Relaxed structures: TaO2F

In TaO2F, every O atom was replaced by S or Se. Each began in the structure of TaO2F, and the atoms and the lattice relaxed within its symmetry.

TaO2F (Imma), relaxed in mBEEF (VASP):
{"group": "Imma", "cell": {"a": 5.606, "b": 7.633, "c": 5.645}, "sites": [["F", "4c", 0.25, 0.25, 0.25], ["O", "4a", 0, 0, 0], ["O", "4d", 0.25, 0.25, 0.75], ["Ta", "4e", 0, 0.25, 0.9695]]}

TaS2F (Imma), unstable to distortion according to a learned potential, relaxed in PBEsol (our DFT code):
{"group": "Imma", "cell": {"a": 6.239, "b": 9.458, "c": 6.197}, "sites": [["F", "4d", 0.25, 0.25, 0.75], ["S", "4a", 0, 0, 0], ["S", "4c", 0.25, 0.25, 0.25], ["Ta", "4e", 0, 0.25, 0.9843]]}

TaS2F (Imma), unstable to distortion according to a learned potential, relaxed in mBEEF (VASP):
{"group": "Imma", "cell": {"a": 6.284, "b": 9.453, "c": 6.188}, "sites": [["F", "4d", 0.25, 0.25, 0.75], ["S", "4a", 0, 0, 0], ["S", "4c", 0.25, 0.25, 0.25], ["Ta", "4e", 0, 0.25, 0.9875]]}

TaSe2F (Imma), unstable to distortion according to a learned potential, relaxed in PBEsol (our DFT code):
{"group": "Imma", "cell": {"a": 6.383, "b": 9.961, "c": 6.377}, "sites": [["F", "4d", 0.25, 0.25, 0.75], ["Se", "4a", 0, 0, 0], ["Se", "4c", 0.25, 0.25, 0.25], ["Ta", "4e", 0, 0.25, 0.9731]]}

TaSe2F (Imma), unstable to distortion according to a learned potential, relaxed in mBEEF (VASP):
{"group": "Imma", "cell": {"a": 6.443, "b": 9.95, "c": 6.346}, "sites": [["F", "4d", 0.25, 0.25, 0.75], ["Se", "4a", 0, 0, 0], ["Se", "4c", 0.25, 0.25, 0.25], ["Ta", "4e", 0, 0.25, 0.9769]]}
